Relaxed structures: Ti4SnSiN2

One point defect at a time was put into Ti4SnSiN2: Sn-on-Ti antisite (site 2 of 2); Si-on-Sn antisite. The perfect cell has 32 atoms. Its lattice was held, and the atoms relaxed.

A neutral Sn-on-Ti antisite (site 2 of 2) in Ti4SnSiN2 (P-6m2), 32-atom cell, relaxed in r2SCAN:
{"group": "P3m1", "cell": {"a": 6.094, "c": 13.22}, "sites": [["N", "1c", "2/3", "1/3", 0.2626], ["N", "1c", "2/3", "1/3", 0.7367], ["N", "3d", 0.1667, 0.3334, 0.7354], ["N", "3d", 0.1732, 0.3464, 0.2715], ["Si", "1a", 0, 0, 0.5006], ["Si", "3d", 0.5062, 0.0125, 0.5021], ["Sn", "1a", 0, 0, 0.1634], ["Sn", "1b", "1/3", "2/3", 0.0029], ["Sn", "3d", 0.3438, 0.1719, 0.9899], ["Ti", "1a", 0, 0, 0.8253], ["Ti", "1b", "1/3", "2/3", 0.3617], ["Ti", "1b", "1/3", "2/3", 0.6444], ["Ti", "3d", 0.0036, 0.5018, 0.1806], ["Ti", "3d", 0.0038, 0.5019, 0.8184], ["Ti", "3d", 0.3323, 0.1661, 0.6499], ["Ti", "3d", 0.3364, 0.1682, 0.353]]}

A neutral Sn-on-Ti antisite (site 2 of 2) in Ti4SnSiN2 (P-6m2), 32-atom cell, relaxed in PBEsol:
{"group": "P3m1", "cell": {"a": 6.051, "c": 13.153}, "sites": [["N", "1c", "2/3", "1/3", 0.2624], ["N", "1c", "2/3", "1/3", 0.737], ["N", "3d", 0.1666, 0.3331, 0.7358], ["N", "3d", 0.1735, 0.3471, 0.2711], ["Si", "1a", 0, 0, 0.5007], ["Si", "3d", 0.5055, 0.011, 0.5022], ["Sn", "1a", 0, 0, 0.1627], ["Sn", "1b", "1/3", "2/3", 0.003], ["Sn", "3d", 0.3437, 0.1718, 0.9895], ["Ti", "1a", 0, 0, 0.8245], ["Ti", "1b", "1/3", "2/3", 0.3606], ["Ti", "1b", "1/3", "2/3", 0.646], ["Ti", "3d", 0.0033, 0.5016, 0.1812], ["Ti", "3d", 0.0036, 0.5018, 0.8183], ["Ti", "3d", 0.3324, 0.1662, 0.6509], ["Ti", "3d", 0.3363, 0.1681, 0.3521]]}

A neutral Si-on-Sn antisite in Ti4SnSiN2 (P-6m2), 32-atom cell, relaxed in r2SCAN:
{"group": "P-6m2", "cell": {"a": 6.094, "c": 13.22}, "sites": [["N", "2i", "2/3", "1/3", 0.2583], ["N", "6n", 0.167, 0.3341, 0.2598], ["Si", "1b", 0, 0, 0.5], ["Si", "1c", "1/3", "2/3", 0], ["Si", "3k", 0.5016, 0.0032, 0.5], ["Sn", "3j", 0.3313, 0.1656, 0], ["Ti", "2g", 0, 0, 0.1752], ["Ti", "2h", "1/3", "2/3", 0.349], ["Ti", "6n", 0.0052, 0.5026, 0.1715], ["Ti", "6n", 0.3341, 0.1671, 0.3479]]}

A neutral Si-on-Sn antisite in Ti4SnSiN2 (P-6m2), 32-atom cell, relaxed in PBEsol:
{"group": "P-6m2", "cell": {"a": 6.051, "c": 13.153}, "sites": [["N", "2i", "2/3", "1/3", 0.2577], ["N", "6n", 0.167, 0.334, 0.2593], ["Si", "1b", 0, 0, 0.5], ["Si", "1c", "1/3", "2/3", 0], ["Si", "3k", 0.5012, 0.0024, 0.5], ["Sn", "3j", 0.3315, 0.1657, 0], ["Ti", "2g", 0, 0, 0.1751], ["Ti", "2h", "1/3", "2/3", 0.3476], ["Ti", "6n", 0.0049, 0.5025, 0.1718], ["Ti", "6n", 0.3341, 0.167, 0.3466]]}

A neutral Si-on-Sn antisite in Ti4SnSiN2 (P-6m2), 32-atom cell, relaxed in r2SCAN+SOC:
{"group": "P-6m2", "cell": {"a": 6.094, "c": 13.216}, "sites": [["N", "2i", "2/3", "1/3", 0.2583], ["N", "6n", 0.167, 0.3341, 0.2598], ["Si", "1b", 0, 0, 0.5], ["Si", "1c", "1/3", "2/3", 0], ["Si", "3k", 0.5017, 0.0034, 0.5], ["Sn", "3j", 0.3313, 0.1656, 0], ["Ti", "2g", 0, 0, 0.1752], ["Ti", "2h", "1/3", "2/3", 0.349], ["Ti", "6n", 0.0052, 0.5026, 0.1715], ["Ti", "6n", 0.3341, 0.167, 0.3479]]}
